Relaxed structures: WSe2

In WSe2, one W atom in 18 was replaced by Li, Ni or Ge. All runs used one cell of 54 atoms, in which the atoms and the lattice relaxed.

Li substituting for W in WSe2 (P63/mmc), 1 in 18, spin-polarized, relaxed in r2SCAN+D3(BJ):
{"group": "P-6m2", "cell": {"a": 9.948, "c": 12.985}, "sites": [["Li", "1a", 0, 0, 0], ["Se", "2g", 0, 0, 0.3723], ["Se", "2h", "1/3", "2/3", 0.3726], ["Se", "2i", "2/3", "1/3", 0.3724], ["Se", "6n", 0.1135, 0.5567, 0.1297], ["Se", "6n", 0.1153, 0.2306, 0.127], ["Se", "6n", 0.4418, 0.2209, 0.1261], ["Se", "12o", 0.3333, 0, 0.3723], ["W", "1c", "1/3", "2/3", 0], ["W", "1e", "2/3", "1/3", 0], ["W", "3k", 0.1108, 0.5554, 0.5], ["W", "3k", 0.1111, 0.2222, 0.5], ["W", "3k", 0.4444, 0.2222, 0.5], ["W", "6l", 0.0051, 0.3404, 0]]}

Li substituting for W in WSe2 (P63/mmc), 1 in 18, spin-polarized, relaxed in rVV10:
{"group": "P-6m2", "cell": {"a": 10.111, "c": 13.1}, "sites": [["Li", "1a", 0, 0, 0], ["Se", "2g", 0, 0, 0.3709], ["Se", "2h", "1/3", "2/3", 0.3713], ["Se", "2i", "2/3", "1/3", 0.371], ["Se", "6n", 0.1133, 0.5567, 0.131], ["Se", "6n", 0.115, 0.23, 0.1283], ["Se", "6n", 0.442, 0.221, 0.1276], ["Se", "12o", 0.3332, 0, 0.371], ["W", "1c", "1/3", "2/3", 0], ["W", "1e", "2/3", "1/3", 0], ["W", "3k", 0.1107, 0.5554, 0.5], ["W", "3k", 0.1111, 0.2222, 0.5], ["W", "3k", 0.4444, 0.2222, 0.5], ["W", "6l", 0.0047, 0.34, 0]]}

Ni substituting for W in WSe2 (P63/mmc), 1 in 18, spin-polarized, relaxed in r2SCAN+D3(BJ):
{"group": "P-6m2", "cell": {"a": 9.918, "c": 13.022}, "sites": [["Ni", "1a", 0, 0, 0], ["Se", "2g", 0, 0, 0.3724], ["Se", "2h", "1/3", "2/3", 0.3727], ["Se", "2i", "2/3", "1/3", 0.3725], ["Se", "6n", 0.1116, 0.2232, 0.1244], ["Se", "6n", 0.113, 0.5565, 0.1295], ["Se", "6n", 0.4431, 0.2215, 0.127], ["Se", "12o", 0, 0.3332, 0.3724], ["W", "1c", "1/3", "2/3", 0], ["W", "1e", "2/3", "1/3", 0], ["W", "3k", 0.1108, 0.5554, 0.5], ["W", "3k", 0.1111, 0.2222, 0.5], ["W", "3k", 0.4443, 0.2222, 0.5], ["W", "6l", 0.0019, 0.3394, 0]]}

Ni substituting for W in WSe2 (P63/mmc), 1 in 18, spin-polarized, relaxed in rVV10 (doubtful):
{"group": "P-6m2", "cell": {"a": 10.068, "c": 13.152}, "sites": [["Ni", "1a", 0, 0, 0], ["Se", "2g", 0, 0, 0.3709], ["Se", "2h", "1/3", "2/3", 0.3716], ["Se", "2i", "2/3", "1/3", 0.371], ["Se", "6n", 0.1114, 0.2228, 0.1217], ["Se", "6n", 0.115, 0.5575, 0.1339], ["Se", "6n", 0.4431, 0.2215, 0.1285], ["Se", "12o", 0.3331, 0.0001, 0.371], ["W", "1c", "1/3", "2/3", 0], ["W", "1e", "2/3", "1/3", 0], ["W", "3k", 0.1106, 0.5553, 0.5], ["W", "3k", 0.111, 0.222, 0.5], ["W", "3k", 0.4444, 0.2222, 0.5], ["W", "6l", 0.0011, 0.3448, 0]]}

Ni substituting for W in WSe2 (P63/mmc), 1 in 18, spin-polarized, relaxed in HSE06+D3(BJ):
{"group": "P-6m2", "cell": {"a": 9.739, "c": 12.491}, "sites": [["Ni", "1a", 0, 0, 0], ["Se", "2g", 0, 0, 0.3667], ["Se", "2h", "1/3", "2/3", 0.3671], ["Se", "2i", "2/3", "1/3", 0.3668], ["Se", "6n", 0.1117, 0.2234, 0.1301], ["Se", "6n", 0.1129, 0.5565, 0.1353], ["Se", "6n", 0.443, 0.2215, 0.1326], ["Se", "12o", 0, 0.3332, 0.3667], ["W", "1c", "1/3", "2/3", 0], ["W", "1e", "2/3", "1/3", 0], ["W", "3k", 0.1107, 0.5554, 0.5], ["W", "3k", 0.1111, 0.2222, 0.5], ["W", "3k", 0.4443, 0.2222, 0.5], ["W", "6l", 0.002, 0.3394, 0]]}

Ge substituting for W in WSe2 (P63/mmc), 1 in 18, spin-polarized, relaxed in r2SCAN+D3(BJ):
{"group": "P-6m2", "cell": {"a": 9.962, "c": 13.015}, "sites": [["Ge", "1a", 0, 0, 0], ["Se", "2g", 0, 0, 0.3726], ["Se", "2h", "1/3", "2/3", 0.3732], ["Se", "2i", "2/3", "1/3", 0.3727], ["Se", "6n", 0.1148, 0.5574, 0.1325], ["Se", "6n", 0.1155, 0.231, 0.1237], ["Se", "6n", 0.4429, 0.2215, 0.1258], ["Se", "12o", 0.3332, 0.0001, 0.3727], ["W", "1c", "1/3", "2/3", 0], ["W", "1e", "2/3", "1/3", 0], ["W", "3k", 0.1107, 0.5554, 0.5], ["W", "3k", 0.1111, 0.2222, 0.5], ["W", "3k", 0.4444, 0.2222, 0.5], ["W", "6l", 0.0038, 0.3475, 0]]}

Ge substituting for W in WSe2 (P63/mmc), 1 in 18, spin-polarized, relaxed in rVV10 (doubtful):
{"group": "P-6m2", "cell": {"a": 10.146, "c": 13.105}, "sites": [["Ge", "1a", 0, 0, 0], ["Se", "2g", 0, 0, 0.3711], ["Se", "2h", "1/3", "2/3", 0.3718], ["Se", "2i", "2/3", "1/3", 0.3713], ["Se", "6n", 0.115, 0.5575, 0.1335], ["Se", "6n", 0.1167, 0.2335, 0.1259], ["Se", "6n", 0.4427, 0.2213, 0.127], ["Se", "12o", 0.3332, 0.0001, 0.3713], ["W", "1c", "1/3", "2/3", 0], ["W", "1e", "2/3", "1/3", 0], ["W", "3k", 0.1107, 0.5553, 0.5], ["W", "3k", 0.1111, 0.2221, 0.5], ["W", "3k", 0.4445, 0.2222, 0.5], ["W", "6l", 0.0047, 0.3471, 0]]}

Ge substituting for W in WSe2 (P63/mmc), 1 in 18, spin-polarized, relaxed in HSE06+D3(BJ):
{"group": "P-6m2", "cell": {"a": 9.777, "c": 12.489}, "sites": [["Ge", "1a", 0, 0, 0], ["Se", "2g", 0, 0, 0.3669], ["Se", "2h", "1/3", "2/3", 0.3678], ["Se", "2i", "2/3", "1/3", 0.367], ["Se", "6n", 0.1147, 0.5573, 0.1382], ["Se", "6n", 0.1148, 0.2296, 0.1287], ["Se", "6n", 0.4431, 0.2215, 0.1316], ["Se", "12o", 0.3331, 0.0001, 0.367], ["W", "1c", "1/3", "2/3", 0], ["W", "1e", "2/3", "1/3", 0], ["W", "3k", 0.1106, 0.5553, 0.5], ["W", "3k", 0.1111, 0.2221, 0.5], ["W", "3k", 0.4445, 0.2222, 0.5], ["W", "6l", 0.0031, 0.3469, 0]]}
